Relaxed structures: NiAg2Cu2Al5

In NiAg2Cu2Al5, one Al atom in 15 (next to 4 Ag, 1 Cu and 1 Ni) was replaced by Zn or Sn. All runs used one cell of 30 atoms, in which the atoms and the lattice relaxed.

Zn substituting for Al (next to 4 Ag, 1 Cu and 1 Ni) in NiAg2Cu2Al5 (Cm), 1 in 15, relaxed in PBEsol:
30
Lattice="-3.9873 0 5.9292 6.0658 -6.1215 -0.0071 6.0658 6.1215 -0.0071" pbc="T T T"
Al 3.624 -2.037 0.82
Al 9.698 0 0.811
Al 3.624 2.037 0.82
Al 6.688 -4.077 1.233
Al 6.677 0 1.235
Al 6.688 4.077 1.233
Cu 8.211 -2.037 1.495
Cu 2.132 0 1.504
Cu 8.211 2.037 1.495
Ag 5.738 -2.036 2.614
Ag -0.317 0 2.622
Ag 5.738 2.036 2.614
Al 4.082 -4.081 3.027
Zn 4.079 0 3.015
Al 4.082 4.081 3.027
Ag 2.391 -2.043 3.267
Ag 8.452 0 3.259
Ag 2.391 2.043 3.267
Ni -0.062 -2.039 4.422
Ni 6.033 0 4.426
Ni -0.062 2.039 4.422
Al 1.335 -4.078 4.735
Al 1.352 0 4.722
Al 1.335 4.078 4.735
Al 4.589 -2.015 5.025
Al -1.468 0 5.046
Al 4.589 2.015 5.025
Cu 2.114 -2.038 5.902
Cu -3.946 0 5.908
Cu 2.114 2.038 5.902

Sn substituting for Al (next to 4 Ag, 1 Cu and 1 Ni) in NiAg2Cu2Al5 (Cm), 1 in 15, relaxed in PBEsol:
30
Lattice="-4.0492 0 6.0536 6.1022 -6.1254 -0.0461 6.1022 6.1254 -0.0461" pbc="T T T"
Al 3.662 -2.082 0.827
Al 9.787 0 0.812
Al 3.662 2.082 0.827
Al 6.761 -4.086 1.147
Al 6.828 0 1.119
Al 6.761 4.086 1.147
Cu 8.302 -2.034 1.424
Cu 2.125 0 1.423
Cu 8.302 2.034 1.424
Ag 5.904 -2.087 2.616
Ag 5.904 2.087 2.616
Ag -0.272 0 2.673
Al 4.103 -4.078 3.025
Sn 4.07 0 3.027
Al 4.103 4.078 3.025
Ag 2.249 -2.115 3.325
Ag 8.431 0 3.267
Ag 2.249 2.115 3.325
Ni -0.139 -2.033 4.549
Ni 6.019 0 4.541
Ni -0.139 2.033 4.549
Al 1.267 -4.087 4.872
Al 1.223 0 4.888
Al 1.267 4.087 4.872
Al 4.565 -2.097 5.073
Al -1.564 0 5.08
Al 4.565 2.097 5.073
Cu 2.089 -2.039 5.987
Cu -4.02 0 6.03
Cu 2.089 2.039 5.987
